Relaxed structures: NbPtCu

In NbPtCu, every Nb atom was replaced by Ti, Mo or W. Each began in the structure of NbPtCu, and the atoms and the lattice relaxed within its symmetry.

NbPtCu (P-6m2), relaxed in optB88-vdW (VASP):
{"group": "P-6m2", "cell": {"a": 4.38, "c": 2.749}, "sites": [["Cu", "1f", "2/3", "1/3", 0.5], ["Nb", "1a", 0, 0, 0], ["Pt", "1d", "1/3", "2/3", 0.5]]}

NbPtCu (P-6m2), relaxed in SCAN+rVV10 (VASP):
{"group": "P-6m2", "cell": {"a": 4.3, "c": 2.697}, "sites": [["Cu", "1f", "2/3", "1/3", 0.5], ["Nb", "1a", 0, 0, 0], ["Pt", "1d", "1/3", "2/3", 0.5]]}

NbPtCu (P-6m2), relaxed in HSE06 (our DFT code):
{"group": "P-6m2", "cell": {"a": 4.358, "c": 2.701}, "sites": [["Cu", "1f", "2/3", "1/3", 0.5], ["Nb", "1a", 0, 0, 0], ["Pt", "1d", "1/3", "2/3", 0.5]]}

NbPtCu (P-6m2), relaxed in BLYP (SIESTA):
{"group": "P-6m2", "cell": {"a": 4.431, "c": 2.775}, "sites": [["Cu", "1f", "2/3", "1/3", 0.5], ["Nb", "1a", 0, 0, 0], ["Pt", "1d", "1/3", "2/3", 0.5]]}

TiPtCu (P-6m2), relaxed in PBEsol (our DFT code):
{"group": "P-6m2", "cell": {"a": 4.287, "c": 2.669}, "sites": [["Cu", "1f", "2/3", "1/3", 0.5], ["Pt", "1d", "1/3", "2/3", 0.5], ["Ti", "1a", 0, 0, 0]]}

TiPtCu (P-6m2), relaxed in SCAN+rVV10 (VASP):
{"group": "P-6m2", "cell": {"a": 4.256, "c": 2.682}, "sites": [["Cu", "1f", "2/3", "1/3", 0.5], ["Pt", "1d", "1/3", "2/3", 0.5], ["Ti", "1a", 0, 0, 0]]}

TiPtCu (P-6m2), relaxed in r2SCAN+SOC (our DFT code):
{"group": "P-6m2", "cell": {"a": 4.303, "c": 2.691}, "sites": [["Cu", "1f", "2/3", "1/3", 0.5], ["Pt", "1d", "1/3", "2/3", 0.5], ["Ti", "1a", 0, 0, 0]]}

TiPtCu (P-6m2), relaxed in HSE06 (our DFT code):
{"group": "P-6m2", "cell": {"a": 4.325, "c": 2.675}, "sites": [["Cu", "1f", "2/3", "1/3", 0.5], ["Pt", "1d", "1/3", "2/3", 0.5], ["Ti", "1a", 0, 0, 0]]}

TiPtCu (P-6m2), relaxed in BLYP (SIESTA):
{"group": "P-6m2", "cell": {"a": 4.412, "c": 2.736}, "sites": [["Cu", "1f", "2/3", "1/3", 0.5], ["Pt", "1d", "1/3", "2/3", 0.5], ["Ti", "1a", 0, 0, 0]]}

MoPtCu (P-6m2), relaxed in PBEsol (our DFT code):
{"group": "P-6m2", "cell": {"a": 4.27, "c": 2.632}, "sites": [["Cu", "1f", "2/3", "1/3", 0.5], ["Mo", "1a", 0, 0, 0], ["Pt", "1d", "1/3", "2/3", 0.5]]}

MoPtCu (P-6m2), relaxed in SCAN+rVV10 (VASP):
{"group": "P-6m2", "cell": {"a": 4.249, "c": 2.624}, "sites": [["Cu", "1f", "2/3", "1/3", 0.5], ["Mo", "1a", 0, 0, 0], ["Pt", "1d", "1/3", "2/3", 0.5]]}

MoPtCu (P-6m2), relaxed in r2SCAN+SOC (our DFT code):
{"group": "P-6m2", "cell": {"a": 4.291, "c": 2.642}, "sites": [["Cu", "1f", "2/3", "1/3", 0.5], ["Mo", "1a", 0, 0, 0], ["Pt", "1d", "1/3", "2/3", 0.5]]}

MoPtCu (P-6m2), relaxed in HSE06 (our DFT code):
{"group": "P-6m2", "cell": {"a": 4.292, "c": 2.63}, "sites": [["Cu", "1f", "2/3", "1/3", 0.5], ["Mo", "1a", 0, 0, 0], ["Pt", "1d", "1/3", "2/3", 0.5]]}

MoPtCu (P-6m2), relaxed in BLYP (SIESTA):
{"group": "P-6m2", "cell": {"a": 4.397, "c": 2.69}, "sites": [["Cu", "1f", "2/3", "1/3", 0.5], ["Mo", "1a", 0, 0, 0], ["Pt", "1d", "1/3", "2/3", 0.5]]}

WPtCu (P-6m2), relaxed in PBEsol (our DFT code):
{"group": "P-6m2", "cell": {"a": 4.27, "c": 2.644}, "sites": [["Cu", "1f", "2/3", "1/3", 0.5], ["Pt", "1d", "1/3", "2/3", 0.5], ["W", "1a", 0, 0, 0]]}

WPtCu (P-6m2), relaxed in optB88-vdW (VASP):
{"group": "P-6m2", "cell": {"a": 4.326, "c": 2.668}, "sites": [["Cu", "1f", "2/3", "1/3", 0.5], ["Pt", "1d", "1/3", "2/3", 0.5], ["W", "1a", 0, 0, 0]]}

WPtCu (P-6m2), relaxed in SCAN+rVV10 (VASP):
{"group": "P-6m2", "cell": {"a": 4.245, "c": 2.625}, "sites": [["Cu", "1f", "2/3", "1/3", 0.5], ["Pt", "1d", "1/3", "2/3", 0.5], ["W", "1a", 0, 0, 0]]}

WPtCu (P-6m2), relaxed in r2SCAN+SOC (our DFT code):
{"group": "P-6m2", "cell": {"a": 4.288, "c": 2.651}, "sites": [["Cu", "1f", "2/3", "1/3", 0.5], ["Pt", "1d", "1/3", "2/3", 0.5], ["W", "1a", 0, 0, 0]]}

WPtCu (P-6m2), relaxed in HSE06 (our DFT code):
{"group": "P-6m2", "cell": {"a": 4.293, "c": 2.64}, "sites": [["Cu", "1f", "2/3", "1/3", 0.5], ["Pt", "1d", "1/3", "2/3", 0.5], ["W", "1a", 0, 0, 0]]}

WPtCu (P-6m2), relaxed in BLYP (SIESTA):
{"group": "P-6m2", "cell": {"a": 4.397, "c": 2.698}, "sites": [["Cu", "1f", "2/3", "1/3", 0.5], ["Pt", "1d", "1/3", "2/3", 0.5], ["W", "1a", 0, 0, 0]]}

WPtCu (P-6m2), held on the lattice of NbPtCu, relaxed in r2SCAN (our DFT code):
{"group": "P-6m2", "cell": {"a": 4.345, "c": 2.722}, "sites": [["Cu", "1f", "2/3", "1/3", 0.5], ["Pt", "1d", "1/3", "2/3", 0.5], ["W", "1a", 0, 0, 0]]}

WPtCu (P-6m2), held on the lattice of NbPtCu, relaxed in PBEsol (our DFT code):
{"group": "P-6m2", "cell": {"a": 4.319, "c": 2.706}, "sites": [["Cu", "1f", "2/3", "1/3", 0.5], ["Pt", "1d", "1/3", "2/3", 0.5], ["W", "1a", 0, 0, 0]]}

WPtCu (P-6m2), held on the lattice of NbPtCu, relaxed in SCAN+rVV10 (VASP):
{"group": "P-6m2", "cell": {"a": 4.3, "c": 2.697}, "sites": [["Cu", "1f", "2/3", "1/3", 0.5], ["Pt", "1d", "1/3", "2/3", 0.5], ["W", "1a", 0, 0, 0]]}

WPtCu (P-6m2), held on the lattice of NbPtCu, relaxed in r2SCAN+SOC (our DFT code):
{"group": "P-6m2", "cell": {"a": 4.344, "c": 2.718}, "sites": [["Cu", "1f", "2/3", "1/3", 0.5], ["Pt", "1d", "1/3", "2/3", 0.5], ["W", "1a", 0, 0, 0]]}

WPtCu (P-6m2), held on the lattice of NbPtCu, relaxed in HSE06 (our DFT code):
{"group": "P-6m2", "cell": {"a": 4.358, "c": 2.701}, "sites": [["Cu", "1f", "2/3", "1/3", 0.5], ["Pt", "1d", "1/3", "2/3", 0.5], ["W", "1a", 0, 0, 0]]}

WPtCu (P-6m2), held on the lattice of NbPtCu, relaxed in BLYP (SIESTA):
{"group": "P-6m2", "cell": {"a": 4.431, "c": 2.775}, "sites": [["Cu", "1f", "2/3", "1/3", 0.5], ["Pt", "1d", "1/3", "2/3", 0.5], ["W", "1a", 0, 0, 0]]}
